Relaxed structures: HfO2

Films of HfO2 were cut with (100) or (101) faces. Each has the bulk's composition, and bare surfaces. The in-plane lattice was held at the bulk's, and all atoms relaxed.

The (100) surface of HfO2 (P42/nmc), 12.6 Å film, relaxed in PBE (GPAW):
21
Lattice="3.6053 0 0 0 5.2287 0 0 0 23.782" pbc="T T F"
O 1.803 3.77 6.294
O 1.803 0.992 6.372
Hf 0 4.917 6.659
Hf 1.803 2.372 7.892
O 0 3.529 8.14
O 0 0.988 8.224
O 1.803 1.935 10.007
Hf 0 0.349 10.218
O 1.803 4.585 10.212
O 0 1.53 11.891
Hf 1.803 3.018 11.891
O 0 4.084 11.891
Hf 0 0.349 13.564
O 1.803 4.585 13.57
O 1.803 1.935 13.775
O 0 0.988 15.558
O 0 3.529 15.642
Hf 1.803 2.372 15.89
Hf 0 4.917 17.123
O 1.803 0.992 17.41
O 1.803 3.77 17.488

The (101) surface of HfO2 (P42/nmc), 11.9 Å film, relaxed in PBE (GPAW):
24
Lattice="6.3512 0 0 0 3.6053 0 0 0 23.7275" pbc="T T F"
O 3.221 1.803 6.609
O 0.371 0 6.789
Hf 1.309 1.803 7.423
Hf 4.377 0 7.544
O 5.3 1.803 8.106
O 2.492 0 8.358
O 1.098 1.803 9.517
O 4.64 0 9.751
Hf 5.546 1.803 10.346
Hf 2.306 0 10.429
O 3.217 1.803 10.996
O 0.403 0 11.26
O 5.357 1.803 12.468
O 2.543 0 12.731
Hf 3.454 1.803 13.298
Hf 0.214 0 13.382
O 1.121 1.803 13.976
O 4.663 0 14.21
O 3.268 1.803 15.369
O 0.46 0 15.621
Hf 1.383 1.803 16.183
Hf 4.452 0 16.304
O 5.389 1.803 16.939
O 2.54 0 17.118
